Relaxed structures: Cu2SnS3

Biaxial strain was applied to Cu2SnS3 in the (001) plane. Positive strain is tensile. Indices refer to the conventional cell of the ordered crystal (Imm2). The atoms and the rest of the lattice relaxed, so that the only stress is the imposed one.

Cu2SnS3 (Imm2), relaxed in HISS:
{"group": "Imm2", "cell": {"a": 3.866, "b": 11.512, "c": 5.426}, "sites": [["Cu", "4d", 0, 0.3289, 0.9988], ["S", "2b", 0, 0.5, 0.249], ["S", "4d", 0, 0.172, 0.2663], ["Sn", "2a", 0, 0, 0.0315]]}

Cu2SnS3 (Imm2), -2% biaxial strain in the (001) plane, relaxed in r2SCAN:
{"group": "Imm2", "cell": {"a": 3.799, "b": 11.261, "c": 5.52}, "sites": [["Cu", "4d", 0, 0.3299, 0.0008], ["S", "2b", 0, 0.5, 0.2343], ["S", "4d", 0, 0.177, 0.2727], ["Sn", "2a", 0, 0, 0.0294]]}

Cu2SnS3 (Imm2), -2% biaxial strain in the (001) plane, relaxed in PBEsol:
{"group": "Imm2", "cell": {"a": 3.773, "b": 11.182, "c": 5.475}, "sites": [["Cu", "4d", 0, 0.3298, 0.0008], ["S", "2b", 0, 0.5, 0.228], ["S", "4d", 0, 0.1791, 0.2759], ["Sn", "2a", 0, 0, 0.0293]]}

Cu2SnS3 (Imm2), -2% biaxial strain in the (001) plane, relaxed in HSE06:
{"group": "Imm2", "cell": {"a": 3.811, "b": 11.323, "c": 5.57}, "sites": [["Cu", "4d", 0, 0.3302, 0.9993], ["S", "2b", 0, 0.5, 0.2461], ["S", "4d", 0, 0.1745, 0.2672], ["Sn", "2a", 0, 0, 0.0314]]}

Cu2SnS3 (Imm2), -2% biaxial strain in the (001) plane, relaxed in HISS:
{"group": "Imm2", "cell": {"a": 3.79, "b": 11.283, "c": 5.558}, "sites": [["Cu", "4d", 0, 0.3302, 0.9995], ["S", "2b", 0, 0.5, 0.2502], ["S", "4d", 0, 0.1733, 0.2651], ["Sn", "2a", 0, 0, 0.0311]]}

Cu2SnS3 (Imm2), -1% biaxial strain in the (001) plane, relaxed in r2SCAN:
{"group": "Imm2", "cell": {"a": 3.838, "b": 11.376, "c": 5.451}, "sites": [["Cu", "4d", 0, 0.3295, 0.0006], ["S", "2b", 0, 0.5, 0.2334], ["S", "4d", 0, 0.1766, 0.2732], ["Sn", "2a", 0, 0, 0.0297]]}

Cu2SnS3 (Imm2), -1% biaxial strain in the (001) plane, relaxed in PBEsol:
{"group": "Imm2", "cell": {"a": 3.812, "b": 11.296, "c": 5.405}, "sites": [["Cu", "4d", 0, 0.3297, 0.0006], ["S", "2b", 0, 0.5, 0.2271], ["S", "4d", 0, 0.1787, 0.2763], ["Sn", "2a", 0, 0, 0.0296]]}

Cu2SnS3 (Imm2), -1% biaxial strain in the (001) plane, relaxed in HSE06:
{"group": "Imm2", "cell": {"a": 3.85, "b": 11.439, "c": 5.502}, "sites": [["Cu", "4d", 0, 0.3296, 0.999], ["S", "2b", 0, 0.5, 0.2454], ["S", "4d", 0, 0.1739, 0.2678], ["Sn", "2a", 0, 0, 0.0315]]}

Cu2SnS3 (Imm2), -1% biaxial strain in the (001) plane, relaxed in HISS:
{"group": "Imm2", "cell": {"a": 3.829, "b": 11.398, "c": 5.491}, "sites": [["Cu", "4d", 0, 0.3295, 0.9992], ["S", "2b", 0, 0.5, 0.2496], ["S", "4d", 0, 0.1726, 0.2657], ["Sn", "2a", 0, 0, 0.0313]]}

Cu2SnS3 (Imm2), +1% biaxial strain in the (001) plane, relaxed in r2SCAN:
{"group": "Imm2", "cell": {"a": 3.916, "b": 11.605, "c": 5.314}, "sites": [["Cu", "4d", 0, 0.3285, 0.0002], ["S", "2b", 0, 0.5, 0.2317], ["S", "4d", 0, 0.1757, 0.2743], ["Sn", "2a", 0, 0, 0.0299]]}

Cu2SnS3 (Imm2), +1% biaxial strain in the (001) plane, relaxed in PBEsol:
{"group": "Imm2", "cell": {"a": 3.889, "b": 11.524, "c": 5.264}, "sites": [["Cu", "4d", 0, 0.3291, 0.0002], ["S", "2b", 0, 0.5, 0.2252], ["S", "4d", 0, 0.178, 0.2775], ["Sn", "2a", 0, 0, 0.03]]}

Cu2SnS3 (Imm2), +1% biaxial strain in the (001) plane, relaxed in HSE06:
{"group": "Imm2", "cell": {"a": 3.928, "b": 11.67, "c": 5.367}, "sites": [["Cu", "4d", 0, 0.3284, 0.9981], ["S", "2b", 0, 0.5, 0.2442], ["S", "4d", 0, 0.1726, 0.2691], ["Sn", "2a", 0, 0, 0.0319]]}

Cu2SnS3 (Imm2), +1% biaxial strain in the (001) plane, relaxed in HISS:
{"group": "Imm2", "cell": {"a": 3.906, "b": 11.628, "c": 5.358}, "sites": [["Cu", "4d", 0, 0.3281, 0.0019], ["S", "2b", 0, 0.5, 0.7514], ["S", "4d", 0, 0.1713, 0.733], ["Sn", "2a", 0, 0, 0.9683]]}

Cu2SnS3 (Imm2), +2% biaxial strain in the (001) plane, relaxed in r2SCAN:
{"group": "Imm2", "cell": {"a": 3.954, "b": 11.72, "c": 5.245}, "sites": [["Cu", "4d", 0, 0.328, 0.0001], ["S", "2b", 0, 0.5, 0.769], ["S", "4d", 0, 0.1752, 0.725], ["Sn", "2a", 0, 0, 0.9701]]}

Cu2SnS3 (Imm2), +2% biaxial strain in the (001) plane, relaxed in PBEsol:
{"group": "Imm2", "cell": {"a": 3.927, "b": 11.638, "c": 5.193}, "sites": [["Cu", "4d", 0, 0.3288, 0.0001], ["S", "2b", 0, 0.5, 0.2242], ["S", "4d", 0, 0.1776, 0.2781], ["Sn", "2a", 0, 0, 0.03]]}

Cu2SnS3 (Imm2), +2% biaxial strain in the (001) plane, relaxed in HSE06:
{"group": "Imm2", "cell": {"a": 3.967, "b": 11.785, "c": 5.299}, "sites": [["Cu", "4d", 0, 0.3277, 0.0025], ["S", "2b", 0, 0.5, 0.7563], ["S", "4d", 0, 0.172, 0.7302], ["Sn", "2a", 0, 0, 0.9679]]}

Cu2SnS3 (Imm2), +2% biaxial strain in the (001) plane, relaxed in HISS:
{"group": "Imm2", "cell": {"a": 3.945, "b": 11.743, "c": 5.291}, "sites": [["Cu", "4d", 0, 0.3274, 0.9974], ["S", "2b", 0, 0.5, 0.2483], ["S", "4d", 0, 0.1707, 0.2678], ["Sn", "2a", 0, 0, 0.032]]}

Cu2SnS3 (Imm2), +2% biaxial strain in the (001) plane, other dimensions held, relaxed in r2SCAN:
{"group": "Imm2", "cell": {"a": 3.954, "b": 11.72, "c": 5.382}, "sites": [["Cu", "4d", 0, 0.328, 0.9998], ["S", "2b", 0, 0.5, 0.7664], ["S", "4d", 0, 0.175, 0.7265], ["Sn", "2a", 0, 0, 0.9703]]}

Cu2SnS3 (Imm2), +2% biaxial strain in the (001) plane, other dimensions held, relaxed in PBEsol:
{"group": "Imm2", "cell": {"a": 3.927, "b": 11.638, "c": 5.334}, "sites": [["Cu", "4d", 0, 0.3288, 0.0006], ["S", "2b", 0, 0.5, 0.2264], ["S", "4d", 0, 0.1774, 0.2767], ["Sn", "2a", 0, 0, 0.0296]]}

Cu2SnS3 (Imm2), +2% biaxial strain in the (001) plane, other dimensions held, relaxed in HSE06:
{"group": "Imm2", "cell": {"a": 3.967, "b": 11.785, "c": 5.434}, "sites": [["Cu", "4d", 0, 0.3274, 0.9969], ["S", "2b", 0, 0.5, 0.248], ["S", "4d", 0, 0.1718, 0.2681], ["Sn", "2a", 0, 0, 0.0326]]}

Cu2SnS3 (Imm2), +2% biaxial strain in the (001) plane, other dimensions held, relaxed in HISS:
{"group": "Imm2", "cell": {"a": 3.945, "b": 11.743, "c": 5.425}, "sites": [["Cu", "4d", 0, 0.327, 0.0036], ["S", "2b", 0, 0.5, 0.7471], ["S", "4d", 0, 0.1705, 0.7339], ["Sn", "2a", 0, 0, 0.9673]]}
